Computed properties of CoIrNi2Si8 (R-3m)

This crystal was modelled from CoNiSi4 (R-3m; itself made from NiSi2 by substitution) by replacing 50% of the Co by Ir in an ordered pattern. Its cell repeats the parent's along one axis only, so it is a superlattice, whose gap and energy can be far from those of a well-mixed alloy.

Method
VASP relaxed the cell in PBEsol, with PBE PAW potentials (Si, Co, Ni, Ir), a 450 eV cutoff, Gaussian smearing of 0.1 eV. A copy was also relaxed with the machine-learned potential MACE-MPA-0 and r2SCAN (our DFT code).

Computing times, on virtual CPUs of a shared Intel Xeon (Granite Rapids) server
Method | k-points | One run
PBEsol (VASP) | 7×7×7 | not given
r2SCAN (our DFT code) | 7×7×7 | 67 s on 1 CPU
MACE-MPA-0 | n/a | under 1 s on 1 CPU
One run is the wall time to compute the 12-atom cell from scratch, at fixed geometry with those k-points, plus any analysis of its bands, orbitals and charges, which differs between methods.

The density of states is a broadened average over interpolated bands, and can be 20% or more from the value at the Fermi level itself. The properties listed below are for a state with no moment on Co or Ni.

Structure
The crystal is trigonal (R-3m). Its primitive cell in fractional coordinates:
a, b, c = 3.841, 3.841, 12.801 Å; α, β, γ = 98.63°, 98.63°, 60°
Si 0.1846 0.1846 0.5537
Si 0.69 0.69 0.0701
Si 0.0648 0.0648 0.1943
Si 0.5586 0.5586 0.6757
Si 0.4352 0.4352 0.3057
Si 0.9414 0.9414 0.8243
Si 0.3154 0.3154 0.9463
Si 0.81 0.81 0.4299
Ir 0.25 0.25 0.75
Co 0.75 0.75 0.25
Ni 0.0027 0.0027 0.0081
Ni 0.4973 0.4973 0.4919

Properties
Method | Formation energy (eV/atom) | Volume per atom (Å³) | Bulk modulus (GPa) | Density of states within 0.4 eV of E_F (states/eV per atom)
PBEsol | −0.522 | 13.42 | n/a | 0.21
MACE-MPA-0 | −0.427 | 13.85 | 176 | n/a
r2SCAN | −0.425 | 13.39 | 177 | 0.18

It has no band gap in PBEsol. The tight-binding model GFN1-xTB disagrees on the bulk modulus, giving 120 GPa.

Stability
At 0 K, PBEsol in our DFT code finds no imaginary vibration at the zone centre.